Computed properties of Pt5NiAg4 (P4/mmm)

Pt5NiAg4 was modelled from Pt5NiCu4 (P4/mmm) by replacing Cu by Zn, then replacing Zn by Ag.

How was it computed?
Structure relaxed by PBEsol in the program VASP. Relaxed separately: the machine-learned potential MACE-MPA-0.

Computing times, on virtual CPUs of a shared Intel Xeon server
Method | k-points | One run
PBEsol (VASP) | 11×11×2 | not given
SCAN (VASP) | 11×11×2 | not given
MACE-MPA-0 | n/a | under 1 s on 1 CPU
PBEsol+DMFT (w2dynamics) | 12×12×2 | 13 min on 8 CPUs
One run is the wall time to compute the 10-atom cell from scratch, at fixed geometry with those k-points, plus any analysis of its bands, orbitals and charges, which differs between methods. DMFT's k-points and times are for primitive cells, which can have fewer atoms, and one run covers its bands and all the iterations of its loop.

The anisotropy is the energy with the spins across an axis, as a mean over such directions, less that with them along it. Here that axis is the crystal's main axis of symmetry. It is the spin-orbit part alone, with no dipolar or shape energy, for a perfectly ordered crystal at 0 K, from the magnetic force theorem on a finer k-mesh than the one listed (in the first method, 24×24×3). In tests on 17 metals, PBEsol gave the measured sign for 16, but came within a factor of two for only 10. The spins were started parallel, and another order may lie lower.

Where are the atoms?
data_Pt5NiAg4
_symmetry_space_group_name_H-M 'P4/mmm'
_symmetry_Int_Tables_number 123
_cell_length_a 2.744
_cell_length_b 2.744
_cell_length_c 20.081
_cell_angle_alpha 90
_cell_angle_beta 90
_cell_angle_gamma 90
loop_
_atom_site_label
_atom_site_fract_x
_atom_site_fract_y
_atom_site_fract_z
Ni1 0 0 0
Ag1 0 0 0.1893
Ag2 0 0 0.3964
Pt1 0.5 0.5 0.5
Pt2 0.5 0.5 0.0842
Pt3 0.5 0.5 0.2928

What does the calculation predict?
Property | PBEsol | MACE-MPA-0
Formation energy (eV/atom) | 0.025 | 0.019
Spin moment per atom (μB) | 0.14 | n/a
Volume per atom (Å³) | 15.12 | 15.92
Magnetocrystalline anisotropy (positive for an easy axis), in meV/atom | −0.088 | n/a

It has no band gap in PBEsol, and the states at the Fermi level are mainly Pt d and Ni d. Dynamical mean-field theory (PBEsol+DMFT in w2dynamics; U = 8.5 eV and J = 0.93 eV on Ni d) describes the paramagnet at 600 K. Such results depend on U and J. The paramagnet is a Fermi liquid. It has a mass enhancement of 1.3 and no large unscreened d moment.

What is known of its stability?
At 0 K, MACE-MPA-0 finds no imaginary vibration in a supercell of 40 atoms. In PBEsol it is unstable against its elements.